Relaxed structures: In2Ga4Te5Se

Sheets with different numbers of layers were taken from layered In2Ga4Te5Se, stacked as in the bulk. Each sheet stands free in vacuum, and its atoms and in-plane lattice relaxed.

In2Ga4Te5Se (Cm), relaxed in r2SCAN+D3(BJ):
{"group": "Cm", "cell": {"a": 17.727, "b": 4.112, "c": 10.683, "beta": 104.24}, "sites": [["Ga", "2a", 0.1333, 0, 0.4234], ["Ga", "2a", 0.2577, 0.5, 0.6939], ["Ga", "2a", 0.3597, 0.5, 0.5768], ["Ga", "2a", 0.4312, 0, 0.9058], ["In", "2a", 0.0635, 0.5, 0.0785], ["In", "2a", 0.2476, 0, 0.3118], ["Se", "2a", 0.3462, 0.5, 0.3434], ["Te", "2a", 0.0387, 0.5, 0.336], ["Te", "2a", 0.1594, 0, 0.6775], ["Te", "2a", 0.1674, 0, 0.0478], ["Te", "2a", 0.3411, 0.5, 0.9383], ["Te", "2a", 0.4544, 0, 0.6669]]}

In2Ga4Te5Se (Cm), relaxed in rVV10:
{"group": "Cm", "cell": {"a": 17.539, "b": 4.218, "c": 10.715, "beta": 102.0}, "sites": [["Ga", "2a", 0.1306, 0, 0.4247], ["Ga", "2a", 0.256, 0.5, 0.6976], ["Ga", "2a", 0.3625, 0.5, 0.5753], ["Ga", "2a", 0.4307, 0, 0.907], ["In", "2a", 0.0639, 0.5, 0.0781], ["In", "2a", 0.2496, 0, 0.3077], ["Se", "2a", 0.3503, 0.5, 0.3377], ["Te", "2a", 0.0347, 0.5, 0.3394], ["Te", "2a", 0.1551, 0, 0.6819], ["Te", "2a", 0.1702, 0, 0.0432], ["Te", "2a", 0.338, 0.5, 0.9437], ["Te", "2a", 0.4585, 0, 0.6637]]}

A sheet of In2Ga4Te5Se (Cm), 1 layer, relaxed in r2SCAN+D3(BJ):
12
Lattice="4.1096 0 0 -2.0548 12.0255 0 0 0 18.4654" pbc="T T F"
Se 0 6.296 6.547
Te 2.055 10.163 6.979
Te 2.055 2.895 7.378
In 2.055 7.45 7.795
Ga 0 4.437 8.13
In 0 10.86 8.803
Ga 2.055 1.327 9.548
Ga 2.055 7.645 10.384
Ga 0 4.496 10.564
Te 0 1.905 11.169
Te 0 9.172 11.152
Te 2.055 5.507 11.943

A sheet of In2Ga4Te5Se (Cm), 1 layer, relaxed in rVV10:
12
Lattice="4.1891 0 0 -2.0946 12.2425 0 0 0 18.4654" pbc="T T F"
Se 0 6.413 6.499
Te 2.095 10.363 6.929
Te 2.095 2.93 7.335
In 2.095 7.603 7.765
Ga 0 4.502 8.102
In 0 11.056 8.793
Ga 2.095 1.344 9.564
Ga 2.095 7.795 10.407
Ga 0 4.564 10.587
Te 0 1.927 11.226
Te 0 9.352 11.197
Te 2.095 5.606 11.989

A sheet of In2Ga4Te5Se (Cm), 2 layers, relaxed in r2SCAN+D3(BJ):
24
Lattice="4.1138 0 0 -2.0569 12.0531 0 0 0 25.9047" pbc="T T F"
Se 0 6.275 6.481
Te 2.057 10.155 6.898
Te 2.057 2.872 7.301
In 2.057 7.441 7.717
Ga 0 4.41 8.058
In 0 10.853 8.72
Ga 2.057 1.294 9.463
Ga 2.057 7.639 10.303
Ga 0 4.466 10.493
Te 0 1.867 11.085
Te 0 9.163 11.069
Te 2.057 5.499 11.853
Se 2.057 10.887 14.057
Te 2.057 2.681 14.537
Te 0 7.474 14.887
In 0 12.018 15.318
Ga 2.057 9.018 15.631
In 0 3.396 16.349
Ga 0 5.9 17.056
Ga 2.057 0.166 17.906
Ga 2.057 9.072 18.067
Te 0 1.69 18.682
Te 2.057 6.482 18.672
Te 0 10.073 19.453

A sheet of In2Ga4Te5Se (Cm), 2 layers, relaxed in rVV10:
24
Lattice="4.2062 0 0 -2.1031 12.2991 0 0 0 25.9047" pbc="T T F"
Se 0 6.405 6.523
Te 2.103 10.374 6.917
Te 2.103 2.918 7.332
In 2.103 7.612 7.765
Ga 0 4.479 8.111
In 0 11.072 8.774
Ga 2.103 1.308 9.545
Ga 2.103 7.81 10.404
Ga 0 4.536 10.599
Te 0 1.876 11.211
Te 0 9.369 11.185
Te 2.103 5.612 11.978
Se 2.103 11.126 13.92
Te 2.103 2.757 14.438
Te 0 7.61 14.763
In 0 12.281 15.21
Ga 2.103 9.193 15.513
In 0 3.467 16.287
Ga 0 6.019 17.001
Ga 2.103 0.18 17.854
Ga 2.103 9.248 18.005
Te 0 1.729 18.66
Te 2.103 6.614 18.652
Te 0 10.274 19.412
